Relaxed structures: In3Ga2AlN6

In In3Ga2AlN6, one N atom in 12 (next to 2 Ga and 2 In) was replaced by C, O or P. All runs used one cell of 24 atoms, in which the atoms and the lattice relaxed.

C substituting for N (next to 2 Ga and 2 In) in In3Ga2AlN6 (P2), 1 in 12, spin-polarized, relaxed in r2SCAN (VASP):
24
Lattice="4.7538 0.0112 4.7294 -4.7538 -0.0112 4.7294 2.3606 -7.0818 0" pbc="T T T"
Al 2.356 -7.071 0.004
N 1.335 -5.941 1.133
N 1.006 -1.137 1.132
Ga 2.368 -4.797 2.367
Ga -0.005 -2.329 2.355
In 2.377 0.006 2.367
N 1.179 -3.546 3.357
N -1.384 -5.951 3.583
N 3.379 -5.949 3.619
N -1.01 -1.142 3.583
N 3.736 -1.122 3.619
In -0.022 -4.727 4.724
In 4.744 -4.697 4.722
In -2.371 -2.366 4.724
In 2.37 -2.374 4.722
Al 0.005 -0.01 4.733
N 1.355 -5.945 5.861
N 1.026 -1.141 5.863
C -1.197 -3.546 6.128
N 3.557 -3.535 6.098
Ga 2.365 -4.753 7.085
Ga -0.007 -2.285 7.096
In 2.377 0.006 7.086
N 1.181 -3.536 8.087

C substituting for N (next to 2 Ga and 2 In) in In3Ga2AlN6 (P2), 1 in 12, spin-polarized, relaxed in PBEsol (Quantum ESPRESSO) (doubtful: it relaxed to a cell whose proportions differ from the given one's by over 8%):
24
Lattice="4.7356 0.01 4.7092 -4.7356 -0.01 4.7092 2.3533 -7.079 0" pbc="T T T"
Al 2.348 -7.067 0.004
N 1.322 -5.933 1.132
N 1.007 -1.139 1.133
Ga -0.004 -2.331 2.348
Ga 2.36 -4.79 2.352
In 2.368 0.005 2.357
N 1.177 -3.544 3.349
N -1.368 -5.943 3.565
N 3.373 -5.942 3.597
N -1.014 -1.146 3.565
N 3.716 -1.127 3.597
In -0.017 -4.725 4.707
In 4.725 -4.695 4.702
In -2.366 -2.364 4.707
In 2.364 -2.374 4.702
Al 0.005 -0.012 4.713
N 1.347 -5.94 5.842
N 1.032 -1.146 5.841
C -1.191 -3.544 6.09
N 3.544 -3.534 6.068
Ga 2.358 -4.748 7.057
Ga -0.007 -2.289 7.061
In 2.368 0.005 7.056
N 1.176 -3.535 8.059

O substituting for N (next to 2 Ga and 2 In) in In3Ga2AlN6 (P2), 1 in 12, relaxed in r2SCAN (VASP):
24
Lattice="4.7756 0.0066 4.7659 -4.7756 -0.0066 4.7659 2.3781 -7.0109 0" pbc="T T T"
N 1.377 -5.867 1.137
N 1.021 -1.146 1.134
Ga 2.344 -4.758 2.424
Ga -0.004 -2.305 2.372
N 1.205 -3.495 3.369
N -1.386 -5.875 3.626
N 3.4 -5.879 3.629
N -1.011 -1.142 3.626
N 3.754 -1.125 3.629
In 0.006 -4.672 4.732
In -2.404 -2.346 4.732
Al -2.393 -7.016 4.767
In 4.766 -4.653 4.77
In 2.388 -2.352 4.77
Al -0.005 -0.002 4.767
N 1.357 -5.865 5.899
N 1.002 -1.143 5.903
O -1.199 -3.509 6.204
N 3.577 -3.502 6.153
Ga 2.382 -4.706 7.138
In -2.388 -0.003 7.138
In 2.388 0.003 7.138
Ga 0.034 -2.253 7.19
N 1.173 -3.516 8.135

O substituting for N (next to 2 Ga and 2 In) in In3Ga2AlN6 (P2), 1 in 12, relaxed in PBEsol (Quantum ESPRESSO) (doubtful: it relaxed to a cell whose proportions differ from the given one's by over 8%):
24
Lattice="4.7547 0.0071 4.7533 -4.7547 -0.0071 4.7533 2.367 -7.0003 0" pbc="T T T"
N 1.36 -5.856 1.138
N 1.024 -1.148 1.136
Ga 2.33 -4.749 2.417
Ga -0.004 -2.304 2.366
N 1.199 -3.489 3.368
N -1.374 -5.863 3.612
N 3.391 -5.866 3.614
N -1.014 -1.144 3.612
N 3.731 -1.127 3.614
In 0.006 -4.665 4.72
In -2.393 -2.342 4.72
Al -2.383 -7.006 4.755
In 4.742 -4.645 4.757
In 2.379 -2.348 4.757
Al -0.004 -0.001 4.755
N 1.343 -5.853 5.889
N 1.007 -1.144 5.891
N 3.561 -3.497 6.131
O -1.194 -3.504 6.175
Ga 2.371 -4.696 7.12
In -2.377 -0.004 7.119
In 2.377 0.004 7.12
Ga 0.037 -2.252 7.171
N 1.168 -3.511 8.122

P substituting for N (next to 2 Ga and 2 In) in In3Ga2AlN6 (P2), 1 in 12, relaxed in r2SCAN (VASP):
24
Lattice="4.8549 0.0327 4.8122 -4.8549 -0.0327 4.8122 2.3791 -7.0768 0" pbc="T T T"
Al 2.355 -7.034 0.023
N 1.294 -5.931 1.147
N 0.99 -1.087 1.171
Ga -0.022 -2.332 2.395
In 2.427 0.016 2.411
Ga 2.264 -4.912 2.516
N 1.164 -3.553 3.424
N -1.447 -6.002 3.621
N -1.029 -1.107 3.621
N 3.427 -5.972 3.722
N 3.807 -1.072 3.722
In 0.05 -4.864 4.698
In -2.526 -2.245 4.698
In 4.822 -4.655 4.784
In 2.412 -2.389 4.784
Al 0.024 -0.043 4.835
N 1.389 -5.99 5.983
N 1.085 -1.146 5.959
P -1.238 -3.555 6.226
N 3.617 -3.522 6.2
Ga 2.401 -4.745 7.207
In 2.427 0.016 7.158
Ga 0.115 -2.165 7.328
N 1.215 -3.524 8.236

P substituting for N (next to 2 Ga and 2 In) in In3Ga2AlN6 (P2), 1 in 12, relaxed in PBEsol (Quantum ESPRESSO) (doubtful: it relaxed to a cell whose proportions differ from the given one's by over 8%):
24
Lattice="4.8362 0.0333 4.7992 -4.8362 -0.0333 4.7992 2.3689 -7.0631 0" pbc="T T T"
Al 2.345 -7.017 0.023
N 1.279 -5.914 1.146
N 0.992 -1.088 1.173
Ga -0.023 -2.331 2.386
In 2.418 0.017 2.403
Ga 2.249 -4.906 2.513
N 1.158 -3.546 3.42
N -1.435 -5.987 3.605
N -1.032 -1.109 3.605
N 3.421 -5.958 3.709
N 3.784 -1.072 3.709
In 0.048 -4.855 4.686
In -2.516 -2.241 4.686
In 4.802 -4.643 4.767
In 2.403 -2.386 4.767
Al 0.023 -0.046 4.823
N 1.09 -1.149 5.945
N 1.377 -5.975 5.972
P -1.234 -3.548 6.216
N 3.603 -3.515 6.175
In 2.418 0.017 7.137
Ga 2.392 -4.732 7.185
Ga 0.12 -2.157 7.313
N 1.211 -3.517 8.219
